Relaxed structures: BaSr2Zn

One point defect at a time was put into BaSr2Zn: Zn vacancy; Ba vacancy; O interstitial. The perfect cell has 32 atoms. Its lattice was held, and the atoms relaxed.

BaSr2Zn (C2/m), relaxed in r2SCAN+D3(BJ)-ATM:
{"group": "C2/m", "cell": {"a": 8.102, "b": 8.107, "c": 11.287, "beta": 110.96}, "sites": [["Ba", "4i", 0.1579, 0, 0.3158], ["Sr", "4e", 0.25, 0.25, 0], ["Sr", "4i", 0.1629, 0.5, 0.3257], ["Zn", "4h", 0, 0.2493, 0.5]]}

A neutral Zn vacancy in BaSr2Zn (C2/m), 32-atom cell, relaxed in r2SCAN:
{"group": "C2", "cell": {"a": 16.315, "b": 16.325, "c": 11.391, "beta": 111.06}, "sites": [["Ba", "4c", 0.0787, 0.4995, 0.3177], ["Ba", "4c", 0.0802, 0.0014, 0.315], ["Ba", "4c", 0.1698, 0.2505, 0.682], ["Ba", "4c", 0.1724, 0.7486, 0.6848], ["Sr", "4c", 0.0816, 0.2499, 0.326], ["Sr", "4c", 0.0842, 0.7466, 0.3228], ["Sr", "4c", 0.1249, 0.1249, 0], ["Sr", "4c", 0.125, 0.6252, 0.9992], ["Sr", "4c", 0.1253, 0.3748, 0.0007], ["Sr", "4c", 0.1254, 0.8752, 0.0019], ["Sr", "4c", 0.1684, 0.5001, 0.6738], ["Sr", "4c", 0.1726, 0.0033, 0.6769], ["Zn", "2b", 0, 0.1245, 0.5], ["Zn", "2b", 0, 0.375, 0.5], ["Zn", "2b", 0, 0.6255, 0.5], ["Zn", "4c", 0.2493, 0.875, 0.4987], ["Zn", "4c", 0.2496, 0.1247, 0.4978]]}

A neutral Zn vacancy in BaSr2Zn (C2/m), 32-atom cell, relaxed in PBEsol:
{"group": "C2", "cell": {"a": 15.99, "b": 16.012, "c": 11.038, "beta": 111.28}, "sites": [["Ba", "4c", 0.0782, 0.4997, 0.315], ["Ba", "4c", 0.0795, 0.0011, 0.3133], ["Ba", "4c", 0.1707, 0.2504, 0.685], ["Ba", "4c", 0.1726, 0.7489, 0.6865], ["Sr", "4c", 0.0807, 0.2497, 0.3225], ["Sr", "4c", 0.0829, 0.7471, 0.3201], ["Sr", "4c", 0.1251, 0.1249, 0.0006], ["Sr", "4c", 0.1251, 0.6251, 0.9994], ["Sr", "4c", 0.1253, 0.8752, 0.0012], ["Sr", "4c", 0.1254, 0.3748, 0.0012], ["Sr", "4c", 0.1694, 0.5001, 0.6775], ["Sr", "4c", 0.1726, 0.0028, 0.6798], ["Zn", "2b", 0, 0.1251, 0.5], ["Zn", "2b", 0, 0.375, 0.5], ["Zn", "2b", 0, 0.625, 0.5], ["Zn", "4c", 0.2497, 0.1247, 0.498], ["Zn", "4c", 0.25, 0.8751, 0.4992]]}

A neutral Zn vacancy in BaSr2Zn (C2/m), 32-atom cell, relaxed in r2SCAN+D3(BJ)-ATM:
{"group": "C2", "cell": {"a": 16.203, "b": 16.215, "c": 11.296, "beta": 111.08}, "sites": [["Ba", "4c", 0.0785, 0.4996, 0.3166], ["Ba", "4c", 0.0798, 0.0013, 0.3142], ["Ba", "4c", 0.1702, 0.2504, 0.6831], ["Ba", "4c", 0.1726, 0.7487, 0.6858], ["Sr", "4c", 0.0815, 0.2499, 0.3258], ["Sr", "4c", 0.0837, 0.7472, 0.3235], ["Sr", "4c", 0.1249, 0.1249, 0], ["Sr", "4c", 0.125, 0.6252, 0.9993], ["Sr", "4c", 0.1254, 0.3749, 0.0007], ["Sr", "4c", 0.1255, 0.8751, 0.0022], ["Sr", "4c", 0.1684, 0.5001, 0.674], ["Sr", "4c", 0.1719, 0.0027, 0.6764], ["Zn", "2b", 0, 0.1247, 0.5], ["Zn", "2b", 0, 0.375, 0.5], ["Zn", "2b", 0, 0.6254, 0.5], ["Zn", "4c", 0.2495, 0.875, 0.4989], ["Zn", "4c", 0.2496, 0.1248, 0.4978]]}

A neutral Ba vacancy in BaSr2Zn (C2/m), 32-atom cell, relaxed in r2SCAN:
31
Lattice="2.8893 2.8893 10.6333 -0.0035 11.5397 0.0058 -11.5397 0.0035 -0.0058" pbc="T T T"
Sr -2.887 5.78 0.013
Sr -5.763 8.657 0.013
Sr -5.772 2.878 0.075
Sr -8.665 5.771 0.075
Ba -5.757 5.786 3.394
Ba -0.009 5.781 3.373
Ba -5.762 11.534 3.373
Sr -8.805 2.739 3.493
Sr -2.729 2.728 3.486
Sr -8.815 8.814 3.486
Sr -2.72 8.823 3.491
Zn -5.758 2.827 5.274
Zn -8.716 5.785 5.274
Zn -2.817 5.769 5.302
Zn -5.774 8.726 5.302
Zn -0.005 3.147 5.435
Zn -0.002 8.411 5.45
Zn -8.396 11.538 5.435
Zn -3.132 11.541 5.45
Sr 0.006 11.549 6.476
Sr -5.767 5.776 7.169
Ba -8.626 2.917 7.253
Ba -2.904 2.907 7.281
Sr 0.002 5.774 7.252
Ba -8.636 8.64 7.281
Ba -2.9 8.643 7.306
Sr -5.769 11.545 7.252
Sr 0.008 2.862 10.532
Sr 2.858 11.548 10.538
Sr 2.882 5.752 10.63
Sr -5.791 14.425 10.63

A neutral Ba vacancy in BaSr2Zn (C2/m), 32-atom cell, relaxed in PBEsol:
31
Lattice="2.8297 2.8297 10.2866 -0.0078 11.3143 0.0033 -11.3143 0.0078 -0.0033" pbc="T T T"
Sr -2.828 5.674 0.004
Sr -5.648 8.494 0.004
Sr -5.66 2.824 0.067
Sr -8.498 5.662 0.067
Ba -0.011 5.666 3.227
Ba -5.656 11.311 3.227
Sr -2.687 2.685 3.339
Ba -5.649 5.673 3.253
Sr -8.638 8.636 3.339
Sr -2.682 8.64 3.342
Sr -8.628 2.694 3.35
Zn -5.65 2.78 5.1
Zn -8.542 5.672 5.1
Zn -2.771 5.654 5.123
Zn -5.668 8.551 5.123
Zn -0.008 3.076 5.253
Zn -0.007 8.254 5.264
Zn -8.246 11.314 5.253
Zn -3.068 11.315 5.264
Sr -0.001 11.321 6.356
Ba -8.46 2.862 7.048
Sr -5.658 5.664 6.96
Sr -0.004 5.661 7.049
Sr -5.661 11.318 7.049
Ba -2.852 2.852 7.071
Ba -8.47 8.47 7.071
Ba -2.851 8.471 7.088
Sr 2.797 11.322 10.201
Sr -0.001 14.119 10.201
Sr 2.823 5.638 10.282
Sr -5.684 14.146 10.282

A neutral Ba vacancy in BaSr2Zn (C2/m), 32-atom cell, relaxed in r2SCAN+D3(BJ)-ATM:
31
Lattice="2.8687 2.8687 10.5426 -0.0042 11.4615 0.0048 -11.4615 0.0042 -0.0048" pbc="T T T"
Sr -0.008 2.838 0.005
Sr -2.866 5.745 0.007
Sr -5.721 8.6 0.007
Sr -8.627 11.458 0.005
Sr -5.734 2.858 0.074
Sr -8.608 5.732 0.074
Ba -0.01 5.742 3.33
Ba -5.724 11.455 3.33
Ba -5.718 5.748 3.352
Sr -8.744 2.721 3.46
Sr -2.711 2.708 3.451
Sr -8.757 8.754 3.451
Sr -2.701 8.765 3.456
Zn -5.719 2.809 5.224
Zn -8.656 5.747 5.224
Zn -2.801 5.73 5.253
Zn -5.736 8.665 5.253
Zn -0.006 3.119 5.384
Zn -0.002 8.358 5.402
Zn -8.346 11.46 5.384
Zn -3.108 11.463 5.402
Sr 0.004 11.47 6.451
Sr -5.729 5.736 7.108
Ba -8.567 2.898 7.2
Ba -2.886 2.889 7.231
Sr 0.001 5.734 7.193
Ba -8.577 8.58 7.231
Sr -5.732 11.467 7.193
Ba -2.883 8.582 7.254
Sr 2.835 11.473 10.45
Sr 0.007 14.301 10.45

A neutral O interstitial in BaSr2Zn (C2/m), 32-atom cell, relaxed in r2SCAN:
33
Lattice="2.8893 2.8893 10.6333 -0.0035 11.5397 0.0058 -11.5397 0.0035 -0.0058" pbc="T T T"
Ba 0 5.772 3.238
Ba -5.771 11.543 3.238
Ba -0.005 11.539 3.213
Ba -5.769 5.774 3.257
Sr -8.644 2.899 3.376
Sr -2.894 2.897 3.385
Sr -8.646 8.65 3.385
Sr -2.896 8.648 3.379
Zn -5.778 2.892 5.215
Zn 0.004 2.884 5.206
Zn -8.652 5.765 5.215
Zn -2.879 5.769 5.218
Zn -5.775 8.664 5.218
Zn -0.002 8.668 5.209
Zn -8.659 11.547 5.206
Zn -2.875 11.541 5.209
Sr -0.004 5.779 7.045
Sr -5.765 11.539 7.045
Sr -0.005 11.538 7.043
Sr -5.762 5.781 7.054
Ba -8.651 2.892 7.185
Ba -2.881 2.887 7.19
Ba -8.656 8.662 7.19
Ba -2.883 8.66 7.173
Sr -6.104 2.891 10.54
Sr 0.342 2.889 10.533
Sr -8.652 5.439 10.54
Sr -2.88 5.687 10.536
Sr -5.856 8.664 10.536
Sr 0.092 8.66 10.527
Sr -2.883 11.635 10.527
Sr -8.654 11.886 10.533
O -8.651 2.892 10.578

A neutral O interstitial in BaSr2Zn (C2/m), 32-atom cell, relaxed in PBEsol:
33
Lattice="2.8297 2.8297 10.2866 -0.0078 11.3143 0.0033 -11.3143 0.0078 -0.0033" pbc="T T T"
Ba -5.659 5.663 3.126
Ba -0.002 5.659 3.11
Ba -5.663 11.321 3.11
Ba -0.009 11.313 3.093
Sr -8.477 2.845 3.237
Sr -2.839 2.842 3.24
Sr -8.48 8.483 3.24
Sr -2.844 8.478 3.236
Zn -5.663 2.837 5.045
Zn -0.003 2.832 5.037
Zn -8.485 5.659 5.045
Zn -2.824 5.653 5.047
Zn -5.669 8.499 5.047
Zn -0.007 8.493 5.039
Zn -8.49 11.319 5.037
Zn -2.829 11.315 5.039
Sr -0.009 5.665 6.849
Sr -5.657 11.313 6.849
Sr -0.012 11.31 6.844
Sr -5.652 5.67 6.856
Ba -8.485 2.837 6.971
Ba -2.828 2.83 6.978
Ba -8.492 8.494 6.978
Ba -2.832 8.49 6.963
O -8.485 2.837 10.236
Sr -5.961 2.836 10.197
Sr 0.305 2.83 10.189
Sr -8.486 5.362 10.197
Sr -2.829 5.595 10.193
Sr -5.727 8.494 10.193
Sr 0.064 8.489 10.182
Sr -2.833 11.386 10.182
Sr -8.492 11.627 10.189

A neutral O interstitial in BaSr2Zn (C2/m), 32-atom cell, relaxed in r2SCAN+D3(BJ)-ATM:
33
Lattice="2.8687 2.8687 10.5426 -0.0042 11.4615 0.0048 -11.4615 0.0042 -0.0048" pbc="T T T"
Ba -5.731 5.735 3.221
Ba 0 5.732 3.2
Ba -5.733 11.466 3.2
Ba -0.005 11.461 3.17
Sr -8.586 2.88 3.349
Sr -2.878 8.588 3.347
Sr -2.875 2.878 3.354
Sr -8.587 8.591 3.354
Zn -5.739 2.871 5.174
Zn 0.004 2.864 5.162
Zn -8.594 5.727 5.174
Zn -2.861 5.73 5.173
Zn -5.736 8.605 5.173
Zn -0.002 8.608 5.162
Zn -8.602 11.47 5.162
Zn -2.858 11.463 5.162
Sr -5.723 5.743 6.997
Sr -0.006 5.74 6.987
Sr -5.726 11.46 6.987
Sr -0.008 11.458 6.982
Ba -8.594 2.872 7.142
Ba -2.862 2.867 7.14
Ba -8.599 8.603 7.14
Ba -2.864 8.601 7.121
Sr -6.05 2.871 10.449
Sr 0.325 2.869 10.443
Sr -8.594 5.415 10.449
Sr -2.862 5.651 10.446
Sr -5.815 8.604 10.446
Sr 0.087 8.601 10.437
Sr -2.865 11.552 10.437
Sr -8.597 11.791 10.443
O -8.593 2.872 10.484
